Relaxed structures: SnPb2SiGe4

Biaxial strain was applied to SnPb2SiGe4 in the (010) plane. Positive strain is tensile. Indices refer to the conventional cell of the ordered crystal (Amm2). The atoms and the rest of the lattice relaxed, so that the only stress is the imposed one.

SnPb2SiGe4 (Amm2), relaxed in r2SCAN (our DFT code):
{"group": "Amm2", "cell": {"a": 4.286, "b": 8.569, "c": 12.275}, "sites": [["Ge", "2a", 0, 0, 0.1218], ["Ge", "2a", 0, 0, 0.6083], ["Ge", "4e", 0.5, 0.236, 0.3852], ["Pb", "4d", 0, 0.2488, 0.7502], ["Si", "2b", 0.5, 0, 0.4992], ["Sn", "2b", 0.5, 0, 0.9998]]}

SnPb2SiGe4 (Amm2), -1.5% biaxial strain in the (010) plane, relaxed in r2SCAN (our DFT code):
{"group": "Amm2", "cell": {"a": 4.222, "b": 8.649, "c": 12.086}, "sites": [["Ge", "2a", 0, 0, 0.1224], ["Ge", "2a", 0, 0, 0.6095], ["Ge", "4e", 0.5, 0.2357, 0.3863], ["Pb", "4d", 0, 0.2491, 0.7491], ["Si", "2b", 0.5, 0, 0.499], ["Sn", "2b", 0.5, 0, 0.9982]]}

SnPb2SiGe4 (Amm2), -1.5% biaxial strain in the (010) plane, relaxed in PBE (our DFT code):
{"group": "Amm2", "cell": {"a": 4.277, "b": 8.774, "c": 12.285}, "sites": [["Ge", "2a", 0, 0, 0.1229], ["Ge", "2a", 0, 0, 0.6086], ["Ge", "4e", 0.5, 0.235, 0.3867], ["Pb", "4d", 0, 0.2485, 0.749], ["Si", "2b", 0.5, 0, 0.499], ["Sn", "2b", 0.5, 0, 0.9982]]}

SnPb2SiGe4 (Amm2), -1.5% biaxial strain in the (010) plane, relaxed in LDA (CP2K):
{"group": "Amm2", "cell": {"a": 4.139, "b": 8.477, "c": 11.779}, "sites": [["Ge", "2a", 0, 0, 0.1232], ["Ge", "2a", 0, 0, 0.6118], ["Ge", "4e", 0.5, 0.2366, 0.3846], ["Pb", "4d", 0, 0.2499, 0.7491], ["Si", "2b", 0.5, 0, 0.4994], ["Sn", "2b", 0.5, 0, 0.9981]]}

SnPb2SiGe4 (Amm2), -0.75% biaxial strain in the (010) plane, relaxed in r2SCAN (our DFT code):
{"group": "Amm2", "cell": {"a": 4.254, "b": 8.607, "c": 12.178}, "sites": [["Ge", "2a", 0, 0, 0.1221], ["Ge", "2a", 0, 0, 0.6089], ["Ge", "4e", 0.5, 0.2358, 0.3857], ["Pb", "4d", 0, 0.2489, 0.7497], ["Si", "2b", 0.5, 0, 0.4991], ["Sn", "2b", 0.5, 0, 0.9991]]}

SnPb2SiGe4 (Amm2), -0.75% biaxial strain in the (010) plane, relaxed in PBE (our DFT code):
{"group": "Amm2", "cell": {"a": 4.309, "b": 8.731, "c": 12.378}, "sites": [["Ge", "2a", 0, 0, 0.1224], ["Ge", "2a", 0, 0, 0.6082], ["Ge", "4e", 0.5, 0.2352, 0.3861], ["Pb", "4d", 0, 0.2486, 0.7496], ["Si", "2b", 0.5, 0, 0.4991], ["Sn", "2b", 0.5, 0, 0.999]]}

SnPb2SiGe4 (Amm2), -0.75% biaxial strain in the (010) plane, relaxed in LDA (CP2K):
{"group": "Amm2", "cell": {"a": 4.17, "b": 8.436, "c": 11.868}, "sites": [["Ge", "2a", 0, 0, 0.123], ["Ge", "2a", 0, 0, 0.6112], ["Ge", "4e", 0.5, 0.2368, 0.384], ["Pb", "4d", 0, 0.2497, 0.7497], ["Si", "2b", 0.5, 0, 0.4995], ["Sn", "2b", 0.5, 0, 0.9989]]}

SnPb2SiGe4 (Amm2), +0.75% biaxial strain in the (010) plane, relaxed in r2SCAN (our DFT code):
{"group": "Amm2", "cell": {"a": 4.318, "b": 8.535, "c": 12.362}, "sites": [["Ge", "2a", 0, 0, 0.1214], ["Ge", "2a", 0, 0, 0.6078], ["Ge", "4e", 0.5, 0.2362, 0.3848], ["Pb", "4d", 0, 0.2486, 0.7507], ["Si", "2b", 0.5, 0, 0.4991], ["Sn", "2b", 0.5, 0, 0.0005]]}

SnPb2SiGe4 (Amm2), +0.75% biaxial strain in the (010) plane, relaxed in PBE (our DFT code):
{"group": "Amm2", "cell": {"a": 4.375, "b": 8.652, "c": 12.565}, "sites": [["Ge", "2a", 0, 0, 0.1213], ["Ge", "2a", 0, 0, 0.6073], ["Ge", "4e", 0.5, 0.2355, 0.3852], ["Pb", "4d", 0, 0.2487, 0.7508], ["Si", "2b", 0.5, 0, 0.4992], ["Sn", "2b", 0.5, 0, 0.0003]]}

SnPb2SiGe4 (Amm2), +0.75% biaxial strain in the (010) plane, relaxed in LDA (CP2K):
{"group": "Amm2", "cell": {"a": 4.233, "b": 8.365, "c": 12.048}, "sites": [["Ge", "2a", 0, 0, 0.1224], ["Ge", "2a", 0, 0, 0.6101], ["Ge", "4e", 0.5, 0.2372, 0.3831], ["Pb", "4d", 0, 0.2492, 0.7507], ["Si", "2b", 0.5, 0, 0.4996], ["Sn", "2b", 0.5, 0, 0.0004]]}

SnPb2SiGe4 (Amm2), +1.5% biaxial strain in the (010) plane, relaxed in r2SCAN (our DFT code):
{"group": "Amm2", "cell": {"a": 4.35, "b": 8.502, "c": 12.454}, "sites": [["Ge", "2a", 0, 0, 0.1211], ["Ge", "2a", 0, 0, 0.6074], ["Ge", "4e", 0.5, 0.2364, 0.3844], ["Pb", "4d", 0, 0.2486, 0.7512], ["Si", "2b", 0.5, 0, 0.4991], ["Sn", "2b", 0.5, 0, 0.0012]]}

SnPb2SiGe4 (Amm2), +1.5% biaxial strain in the (010) plane, relaxed in PBE (our DFT code):
{"group": "Amm2", "cell": {"a": 4.407, "b": 8.615, "c": 12.659}, "sites": [["Ge", "2a", 0, 0, 0.1208], ["Ge", "2a", 0, 0, 0.6069], ["Ge", "4e", 0.5, 0.2356, 0.3848], ["Pb", "4d", 0, 0.2487, 0.7513], ["Si", "2b", 0.5, 0, 0.4992], ["Sn", "2b", 0.5, 0, 0.0009]]}

SnPb2SiGe4 (Amm2), +1.5% biaxial strain in the (010) plane, relaxed in LDA (CP2K):
{"group": "Amm2", "cell": {"a": 4.265, "b": 8.333, "c": 12.137}, "sites": [["Ge", "2a", 0, 0, 0.1221], ["Ge", "2a", 0, 0, 0.6096], ["Ge", "4e", 0.5, 0.2374, 0.3827], ["Pb", "4d", 0, 0.2491, 0.7511], ["Si", "2b", 0.5, 0, 0.4996], ["Sn", "2b", 0.5, 0, 0.001]]}

SnPb2SiGe4 (Amm2), +1.5% biaxial strain in the (010) plane, other dimensions held, relaxed in r2SCAN (our DFT code):
{"group": "Amm2", "cell": {"a": 4.35, "b": 8.57, "c": 12.454}, "sites": [["Ge", "2a", 0, 0, 0.1213], ["Ge", "2a", 0, 0, 0.6078], ["Ge", "4e", 0.5, 0.2362, 0.3847], ["Pb", "4d", 0, 0.2489, 0.7509], ["Si", "2b", 0.5, 0, 0.499], ["Sn", "2b", 0.5, 0, 0.0007]]}

SnPb2SiGe4 (Amm2), +1.5% biaxial strain in the (010) plane, other dimensions held, relaxed in PBE (our DFT code):
{"group": "Amm2", "cell": {"a": 4.407, "b": 8.691, "c": 12.659}, "sites": [["Ge", "2a", 0, 0, 0.1211], ["Ge", "2a", 0, 0, 0.6073], ["Ge", "4e", 0.5, 0.2355, 0.3851], ["Pb", "4d", 0, 0.249, 0.7509], ["Si", "2b", 0.5, 0, 0.499], ["Sn", "2b", 0.5, 0, 0.0006]]}

SnPb2SiGe4 (Amm2), +1.5% biaxial strain in the (010) plane, other dimensions held, relaxed in LDA (CP2K):
{"group": "Amm2", "cell": {"a": 4.265, "b": 8.4, "c": 12.137}, "sites": [["Ge", "2a", 0, 0, 0.1223], ["Ge", "2a", 0, 0, 0.61], ["Ge", "4e", 0.5, 0.2372, 0.383], ["Pb", "4d", 0, 0.2494, 0.7508], ["Si", "2b", 0.5, 0, 0.4995], ["Sn", "2b", 0.5, 0, 0.0006]]}
